Relaxed structures: Cr3Se4

Biaxial strain was applied to Cr3Se4 in the (001) plane. Positive strain is tensile. The atoms and the rest of the lattice relaxed, so that the only stress is the imposed one.

Cr3Se4 (P-1), -1.5% biaxial strain in the (001) plane, spin-polarized, relaxed in PBEsol:
{"group": "P-1", "cell": {"a": 3.428, "b": 6.163, "c": 6.687, "alpha": 115.58, "beta": 104.26, "gamma": 91.27}, "sites": [["Cr", "1e", 0.5, 0.5, 0], ["Cr", "2i", 0.2221, 0.2109, 0.4915], ["Se", "2i", 0.1372, 0.467, 0.2692], ["Se", "2i", 0.4097, 0.0482, 0.7716]]}

Cr3Se4 (P-1), +1.5% biaxial strain in the (001) plane, spin-polarized, relaxed in PBEsol:
{"group": "P-1", "cell": {"a": 3.532, "b": 6.351, "c": 6.617, "alpha": 116.98, "beta": 104.49, "gamma": 91.27}, "sites": [["Cr", "1e", 0.5, 0.5, 0], ["Cr", "2i", 0.2272, 0.2135, 0.49], ["Se", "2i", 0.1363, 0.4695, 0.2694], ["Se", "2i", 0.4018, 0.0503, 0.7696]]}

Cr3Se4 (P-1), +3% biaxial strain in the (001) plane, spin-polarized, relaxed in PBEsol:
{"group": "P-1", "cell": {"a": 3.585, "b": 6.445, "c": 6.585, "alpha": 117.78, "beta": 104.6, "gamma": 91.27}, "sites": [["Cr", "1e", 0.5, 0.5, 0], ["Cr", "2i", 0.2298, 0.2145, 0.4891], ["Se", "2i", 0.1359, 0.4709, 0.2697], ["Se", "2i", 0.3978, 0.0518, 0.7685]]}

Cr3Se4 (P-1), +3% biaxial strain in the (001) plane, other dimensions held, spin-polarized, relaxed in PBEsol:
{"group": "P-1", "cell": {"a": 3.585, "b": 6.445, "c": 6.706, "alpha": 116.94, "beta": 104.68, "gamma": 91.27}, "sites": [["Cr", "1e", 0.5, 0.5, 0], ["Cr", "2i", 0.2292, 0.2159, 0.4895], ["Se", "2i", 0.1363, 0.4721, 0.2701], ["Se", "2i", 0.3975, 0.0501, 0.7632]]}
